Crystal record: In2Al2P3Sb (Pmm2)

In2Al2P3Sb was derived from In2Al2P3As (Pmm2; itself made from InP by substitution) by replacing As by Sb.

How was it computed?
r2SCAN: meta-GGA DFT (our DFT code), gave the structure
HSE06: hybrid DFT (our DFT code), at the r2SCAN geometry

Computing times, on virtual CPUs of a shared AMD EPYC server
Method | k-points | One run
r2SCAN (our DFT code) | 7×7×3 | 64 s on 1 CPU
SCAN (VASP) | 7×7×3 | not given
HSE06 (our DFT code) | 4×4×2 | 68 s on 1 CPU
Hartree-Fock (our DFT code) | 4×4×2 | 2.7 min on 1 CPU
One run is the wall time to compute the 8-atom cell from scratch, at fixed geometry with those k-points, plus any analysis of its bands, orbitals and charges, which differs between methods.

Spin-orbit coupling is left out of the properties listed below, though the crystal holds Sb. The formation energy's elemental references include orthorhombic P. For the thermal conductivity, force constants were fitted to randomly displaced supercells, with k-meshes of their own, for the phonons' Boltzmann equation with three-phonon, four-phonon and isotope scattering. The crystal is perfect, ordered and at its 0 K volume, and conduction and scattering by electrons are left out. With r2SCAN or PBEsol, half of about 90 measured crystals came within a fifth and nine in ten within a factor of 2, not counting the softest and most anharmonic, for which no value is given. A random alloy can conduct several times less than an ordered one, and tens of times less if its masses differ widely. A learned potential lacks long-range dipole forces, and is typically 10 to 25% from DFT.

Where are the atoms?
Orthorhombic, Pmm2 (No. 25), with a = 4.121 Å, b = 4.152 Å, c = 11.722 Å
Al 1a (0, 0, 0.0016), 1d (1/2, 1/2, 0.2203)
P 1b (0, 1/2, 0.6387), 1c (1/2, 0, 0.8948), 1b (0, 1/2, 0.1099)
Sb 1c (1/2, 0, 0.3561)
In 1a (0, 0, 0.5120), 1d (1/2, 1/2, 0.7667)

What does the calculation predict?
Band gap (eV): r2SCAN gives 0.74, HSE06 gives 1.03
Formation energy (eV/atom): r2SCAN gives −0.423
Volume per atom (Å³): r2SCAN gives 25.07
Mean lattice thermal conductivity at 300 K (W/(m K)): r2SCAN gives 18.1

In r2SCAN the valence edge is mainly Sb p and In p. Hartree-Fock typically makes a semiconductor's gap 5.9 eV too wide. Hartree-Fock in our DFT code disagrees on the band gap, giving 6.09 eV. Rev-vdW-DF2 in the program VASP disagrees on the band gap, giving 0.33 eV.

What is known of its stability?
At 0 K, r2SCAN finds no imaginary vibration at the zone centre.